Computed properties of W3Nb3Al2C4 (P3m1)

W3Nb3Al2C4 was built from Ti3Nb3Al2C4 (P3m1; itself made from Nb3AlC2 by substitution) by replacing Ti by W.

Structure relaxed by r2SCAN in the program VASP. Relaxed separately: the machine-learned potential SevenNet-l3i5.

Computing times, on virtual CPUs of a shared server
Method | k-points | One run
r2SCAN (VASP) | 12×12×2 | not given
r2SCAN (GPAW) | 12×12×2 | 4.9 min on 8 CPUs
MS2 (VASP) | 12×12×2 | not given
SevenNet-l3i5 | n/a | under 1 s on 1 CPU
One run is the wall time to compute the 12-atom cell from scratch, at fixed geometry with those k-points, plus any analysis of its bands, orbitals and charges, which differs between methods.

The density of states is a broadened average over interpolated bands, and can be 20% or more from the value at the Fermi level itself. The formation energy's elemental references include diamond-cubic C.

Trigonal, P3m1 (No. 156), with a = 3.075 Å, c = 18.932 Å
C 1b (1/3, 2/3, 0.4275), 1c (2/3, 1/3, 0.9344), 1b (1/3, 2/3, 0.0757), 1c (2/3, 1/3, 0.5627)
Al 1a (0, 0, 0.7484), 1a (0, 0, 0.2514)
W 1c (2/3, 1/3, 0.3669), 1c (2/3, 1/3, 0.1364), 1a (0, 0, 0.4967)
Nb 1b (1/3, 2/3, 0.8676), 1b (1/3, 2/3, 0.6285), 1a (0, 0, 0.0039)

At 0 K, SevenNet-l3i5 finds it unstable, with imaginary vibration at the zone centre (down to 81i cm⁻¹).

Property | Method and value
Formation energy (eV/atom) | r2SCAN gives −0.283, SevenNet-l3i5 gives −0.229
Volume per atom (Å³) | r2SCAN gives 12.92, SevenNet-l3i5 gives 13.17
Density of states within 0.4 eV of E_F (states/eV per atom) | r2SCAN gives 0.46

It has no band gap in r2SCAN, and the states at the Fermi level are mainly W d and Nb d.